Crystal record: Ga3AlAs2Bi2 (Pmm2)

This crystal was modelled from Ga3AlAs2Sb2 (Pmm2; itself made from GaSb by substitution) by replacing Sb by Bi.

Our DFT code relaxed the cell in r2SCAN, with our DFT code's soft PAW datasets, plane waves to 500 eV, Gaussian smearing of 0.02 eV. A copy was also relaxed with PBEsol (our DFT code).

Computing times, on virtual CPUs of a shared AMD EPYC server
Method | k-points | One run
r2SCAN (our DFT code) | 6×6×2 | 55 s on 1 CPU
PBEsol (our DFT code) | 6×6×2 | 50 s on 1 CPU
SCAN+rVV10 (VASP) | 6×6×2 | not given
rSCAN (GPAW) | 6×6×2 | not given
HSE06 (our DFT code) | 3×3×1 | 32 s on 1 CPU
One run is the wall time to compute the 8-atom cell from scratch, at fixed geometry with those k-points, plus any analysis of its bands, orbitals and charges, which differs between methods.

For the thermal conductivity, force constants were fitted to randomly displaced supercells, with k-meshes of their own, for the phonons' Boltzmann equation with three-phonon, four-phonon and isotope scattering. The crystal is perfect, ordered and at its 0 K volume, and conduction and scattering by electrons are left out. With r2SCAN or PBEsol, half of about 90 measured crystals came within a fifth and nine in ten within a factor of 2, not counting the softest and most anharmonic, for which no value is given. Where a gap was too narrow for Born charges, long-range dipole forces are left out, which in tests changed a value by up to about 10%. A random alloy can conduct several times less than an ordered one, and tens of times less if its masses differ widely. A learned potential lacks long-range dipole forces, and is typically 10 to 25% from DFT.

Property | Method and value
Formation energy (eV/atom) | r2SCAN gives −0.186, PBEsol gives −0.074
Volume per atom (Å³) | r2SCAN gives 27.18, PBEsol gives 27.01
Mean lattice thermal conductivity at 300 K (W/(m K)) | r2SCAN gives 14.2, PBEsol gives 9.9
Bulk modulus (GPa) | PBEsol gives 53

It has no band gap in r2SCAN. MS2 in the program VASP has no result, as its relaxation didn't settle in 14 steps.

At 0 K, r2SCAN finds no imaginary vibration at the zone centre.

The crystal is orthorhombic (Pmm2). Its primitive cell in extended XYZ format, in Å:
8
Lattice="4.2485 0 0 0 4.2462 0 0 0 12.0548" pbc="T T T"
Al 0 0 11.899
Ga 2.124 2.123 3.163
Ga 0 0 5.879
Ga 2.124 2.123 9.185
As 0 2.123 4.522
As 0 2.123 10.555
Bi 2.124 0 1.511
Bi 2.124 0 7.532